Relaxed structures: GaAlSb2

Hydrostatic pressure was applied to GaAlSb2. The atoms and the lattice relaxed at each pressure.

GaAlSb2 (R3m), at 1 GPa, relaxed in r2SCAN (VASP):
{"group": "R3m", "cell": {"a": 4.331, "c": 21.203}, "sites": [["Al", "3a", 0, 0, 0.5002], ["Ga", "3a", 0, 0, 0], ["Sb", "3a", 0, 0, 0.3747], ["Sb", "3a", 0, 0, 0.8753]]}

GaAlSb2 (R3m), at 1 GPa, relaxed in PBEsol (Quantum ESPRESSO):
{"group": "R3m", "cell": {"a": 4.313, "c": 21.109}, "sites": [["Al", "3a", 0, 0, 0.4998], ["Ga", "3a", 0, 0, 0], ["Sb", "3a", 0, 0, 0.1247], ["Sb", "3a", 0, 0, 0.6254]]}

GaAlSb2 (R3m), at 2 GPa, relaxed in r2SCAN (VASP):
{"group": "R3m", "cell": {"a": 4.308, "c": 21.09}, "sites": [["Al", "3a", 0, 0, 0.5002], ["Ga", "3a", 0, 0, 0], ["Sb", "3a", 0, 0, 0.3747], ["Sb", "3a", 0, 0, 0.8753]]}

GaAlSb2 (R3m), at 2 GPa, relaxed in PBEsol (Quantum ESPRESSO):
{"group": "R3m", "cell": {"a": 4.289, "c": 20.992}, "sites": [["Al", "3a", 0, 0, 0.5002], ["Ga", "3a", 0, 0, 0], ["Sb", "3a", 0, 0, 0.3746], ["Sb", "3a", 0, 0, 0.8753]]}

GaAlSb2 (R3m), at 4 GPa, relaxed in r2SCAN (VASP):
{"group": "R3m", "cell": {"a": 4.266, "c": 20.887}, "sites": [["Al", "3a", 0, 0, 0.4998], ["Ga", "3a", 0, 0, 0], ["Sb", "3a", 0, 0, 0.1247], ["Sb", "3a", 0, 0, 0.6254]]}

GaAlSb2 (R3m), at 4 GPa, relaxed in PBEsol (Quantum ESPRESSO):
{"group": "R3m", "cell": {"a": 4.246, "c": 20.781}, "sites": [["Al", "3a", 0, 0, 0.5001], ["Ga", "3a", 0, 0, 0], ["Sb", "3a", 0, 0, 0.3746], ["Sb", "3a", 0, 0, 0.8753]]}
